CsPbBr2Cl (P4/mmm)

This crystal was derived from CsPbBr3 (Pm-3m) by replacing 33.3% of the Br by Cl in an ordered pattern.

How was it computed?
PBE: plane-wave DFT (GPAW), gave the structure
G0W0@PBE: many-body GW (ABINIT), at the PBE geometry
PET-OMat-S+D3(BJ): machine-learned potential, relaxed for itself
HSE03: hybrid DFT (VASP), at the PBE geometry

Computing times, on virtual CPUs of a shared server
Method | k-points | One run
PBE (GPAW) | 4×4×4 | 68 s on 2 CPUs
HSE03 (VASP) | 3×3×3 | not given
G0W0@PBE (ABINIT) | 2×2×2 | not given
PET-OMat-S+D3(BJ) | n/a | under 1 s on 1 CPU
One run is the wall time to compute the 5-atom cell from scratch, at fixed geometry with those k-points, plus any analysis of its bands, orbitals and charges, which differs between methods.

A machine-learned potential finds that this structure, once disturbed, distorts and gains at least 17 meV per atom. The G0W0@PBE gap is rough, as its k-mesh is coarse. Spin-orbit coupling is left out of the properties listed below, though the crystal holds Pb. The formation energy's elemental references include the Br2 molecule.

What does the calculation predict?
Band gap (eV): PBE gives 1.77, G0W0@PBE gives 2.91, HSE03 gives 2.31
Formation energy (eV/atom): PBE gives −1.452, PET-OMat-S+D3(BJ) gives −1.620
Volume per atom (Å³): PBE gives 41.37, PET-OMat-S+D3(BJ) gives 39.85
Bulk modulus (GPa): PET-OMat-S+D3(BJ) gives 22
Harmonic-mean electron mass (m_e): PBE gives 0.228
Harmonic-mean hole mass (m_e): PBE gives 0.19

In PBE the gap is direct; the valence edge is mainly Br p and Pb s; the conduction edge is mainly Pb p.

What is known of its stability?
At 0 K, PBE finds a vibration that is very soft or unstable.

Where are the atoms?
The crystal is tetragonal (P4/mmm). Its primitive cell in fractional coordinates:
a, b, c = 6.019, 6.019, 5.71 Å; α, β, γ = 90°, 90°, 90°
Cl 0.5 0.5 0
Br 0.5 0 0.5
Br 0 0.5 0.5
Cs 0 0 0
Pb 0.5 0.5 0.5

Pb has 4 Br at 3.01 and 2 Cl at 2.86 Å.